SnGeC6 (P3m1)

This crystal was derived from SnGeSi6 (P3m1; itself made from Si by substitution) by replacing Si by C.

Method
Our DFT code relaxed the cell in r2SCAN, with our DFT code's soft PAW datasets, plane waves to 500 eV, Gaussian smearing of 0.1 eV. A copy was also relaxed with the hybrid HSE06 (our DFT code), PBEsol (our DFT code) and the machine-learned potential PET-MAD-S 1.6.

Computing times, on virtual CPUs of a shared Intel Xeon server
Method | k-points | One run
r2SCAN (our DFT code) | 13×13×3 | 1.7 min on 1 CPU
PBEsol (our DFT code) | 13×13×3 | 42 s on 1 CPU
MS1 (VASP) | 13×13×3 | not given
HSE06 (our DFT code) | 11×11×3 | 2 min on 8 CPUs
PET-MAD-S 1.6 | n/a | 1.5 s on 1 CPU
One run is the wall time to compute the 8-atom cell from scratch, at fixed geometry with those k-points, plus any analysis of its bands, orbitals and charges, which differs between methods.

The formation energy's elemental references include diamond-cubic C. HSE06 tends to make a metal's bands too wide and its moments too large, so a GGA is often nearer to measurement. The density of states is a broadened average over interpolated bands, and can be 20% or more from the value at the Fermi level itself.

Structure
The crystal is trigonal (P3m1). Its primitive cell in POSCAR format:
SnGeC6
1.0
2.9919 0 0
-1.4959 2.5911 0
0 0 10.1228
C Ge Sn
6 1 1
Direct
0.3333 0.6667 0.0839
0.6667 0.3333 0.2877
0.3333 0.6667 0.2296
0.6667 0.3333 0.4387
0.6667 0.3333 0.7585
0.3333 0.6667 0.7106
0.3333 0.6667 0.5137
0.6667 0.3333 0.9774

Properties
Property | r2SCAN | HSE06 | PBEsol | PET-MAD-S 1.6
Formation energy (eV/atom) | 1.266 | 1.343 | 1.244 | 1.267
Volume per atom (Å³) | 9.81 | 9.67 | 9.63 | 9.73
Bulk modulus (GPa) | n/a | 223 | n/a | 200
Density of states at E_F (states/eV per atom) | 0.15 | 0.06 | 0.22 | n/a
Shear modulus (GPa) | n/a | 137 | n/a | 109
Debye temperature from elasticity (K) | n/a | 762 | n/a | 683
Highest phonon at Γ (cm⁻¹) | 1133 | 1187 | 1158 | 1206

It has no band gap in r2SCAN, and the states at the Fermi level are mainly C p and C s. It has none in HSE06 either. The tight-binding model GFN1-xTB has no result, as it relaxes the crystal to another structure.

Stability
At 0 K, r2SCAN finds no imaginary vibration at the zone centre. In r2SCAN it is unstable against its elements.